Cu4C4N4SeS3 (Cm)

Cu4C4N4SeS3 was built from CuCNS (P63mc) by replacing 25% of the S by Se in an ordered pattern.

Method
VASP relaxed the cell in HSE06, with PBE PAW potentials (C, N, S, Cu, Se), a 520 eV cutoff, Gaussian smearing of 0.02 eV, 25% exact exchange screened at 0.2 1/Å, and energies, forces and stresses corrected to twice the k-points along each axis by r2SCAN's change. A copy was also relaxed with r2SCAN (VASP) and the machine-learned potential PET-OMAD-S.

Computing times, on virtual CPUs of a shared AMD EPYC server
Method | k-points | One run
HSE06 (VASP) | 3×3×3 | 17 min on 16 CPUs
r2SCAN (VASP) | 6×6×6 | 7.5 min on 16 CPUs
PET-OMAD-S | n/a | under 1 s on 1 CPU
One run is the wall time to compute the 16-atom cell from scratch, at fixed geometry with those k-points, plus any analysis of its bands, orbitals and charges, which differs between methods. Semilocal runs correct the energies, forces and stresses of HSE06 (VASP) for a coarse k-mesh, and a single run's time leaves them out.

The formation energy's elemental references include diamond-cubic C and the S8 molecule. The HSE06 k-mesh is coarse, which can put its gap about 0.1 eV off.

Structure
data_Cu4C4N4SeS3
_symmetry_space_group_name_H-M 'Cm'
_symmetry_Int_Tables_number 8
_cell_length_a 23.058
_cell_length_b 3.946
_cell_length_c 6.846
_cell_angle_alpha 90
_cell_angle_beta 107.23
_cell_angle_gamma 90
loop_
_atom_site_label
_atom_site_fract_x
_atom_site_fract_y
_atom_site_fract_z
C1 0.137 0 0.4673
C2 0.6397 0 0.9766
C3 0.8921 0 0.5536
C4 0.3896 0 0.0608
N1 0.0844 0 0.4128
N2 0.587 0 0.9249
N3 0.8394 0 0.4956
N4 0.3369 0 0.0141
Se1 0.2194 0 0.5552
S1 0.715 0 0.048
S2 0.9673 0 0.6333
S3 0.4648 0 0.1307
Cu1 0.9969 0 0.3277
Cu2 0.4991 0 0.833
Cu3 0.752 0 0.4026
Cu4 0.2494 0 0.934

Properties
Property | HSE06 | r2SCAN | PET-OMAD-S
Band gap (eV) | 3.32 | 2.16 | n/a
Formation energy (eV/atom) | 0.116 | 0.116 | 0.184
Volume per atom (Å³) | 18.59 | 17.57 | 17.19
Bulk modulus (GPa) | n/a | n/a | 51

Stability
At 0 K, PET-OMAD-S finds no imaginary vibration in a supercell of 64 atoms. In HSE06 it is unstable against its elements.